Monoclinic Sb2Ga2P3As from first principles

Sb2Ga2P3As was derived from In2Ga2P3As (Pm; itself made from GaP by substitution) by replacing In by Sb.

How was it computed?
PBEsol: plane-wave DFT (ABINIT), gave the structure
MACE-MPA-0: machine-learned potential, relaxed for itself
r2SCAN: meta-GGA DFT (GPAW), relaxed for itself
PBE: plane-wave DFT (VASP), relaxed for itself

Computing times, on virtual CPUs of a shared server
Method | k-points | One run
PBEsol (ABINIT) | 4×7×4 | 2.4 min on 12 CPUs
PBE (VASP) | 4×7×4 | not given
r2SCAN (GPAW) | 4×7×4 | not given
MACE-MPA-0 | n/a | under 1 s on 1 CPU
One run is the wall time to compute the 8-atom cell from scratch, at fixed geometry with those k-points, plus any analysis of its bands, orbitals and charges, which differs between methods.

The cell's proportions changed by 36% as it relaxed. A machine-learned potential finds that this structure, once disturbed, distorts and gains at least 18 meV per atom. The formation energy's elemental references include orthorhombic P.

Where are the atoms?
The crystal is monoclinic, Pm (No. 6), with a = 6.250 Å, b = 3.816 Å, c = 8.715 Å, β = 97.4°. Its sites are P 1b (0.445, 1/2, 0.786), 1b (0.847, 1/2, 0.211), 1a (0.355, 0, 0.376); Ga 1a (0.502, 0, 0.643), 1a (0.969, 0, 0.350); As 1a (0.894, 0, 0.623); Sb 1b (0.045, 1/2, 0.817), 1b (0.439, 1/2, 0.194). Ga has 1 As at 2.48 and 3 P at 2.33 to 2.39 Å.

What does the calculation predict?
Property | PBEsol | MACE-MPA-0 | r2SCAN | PBE
Band gap (eV) | 0.00 | n/a | 0.31 | 0.17
Formation energy (eV/atom) | 0.006 | −0.070 | −0.083 | −0.039
Volume per atom (Å³) | 25.76 | 28.02 | 27.42 | 28.11
Harmonic-mean electron mass (m_e) | n/a | n/a | 0.471 | n/a
Harmonic-mean hole mass (m_e) | n/a | n/a | 0.63 | n/a
Highest TO phonon at Γ (cm⁻¹) | n/a | 304 | n/a | 352

It has no band gap in PBEsol.

What is known of its stability?
At 0 K, PBEsol in the program VASP finds it unstable against strain.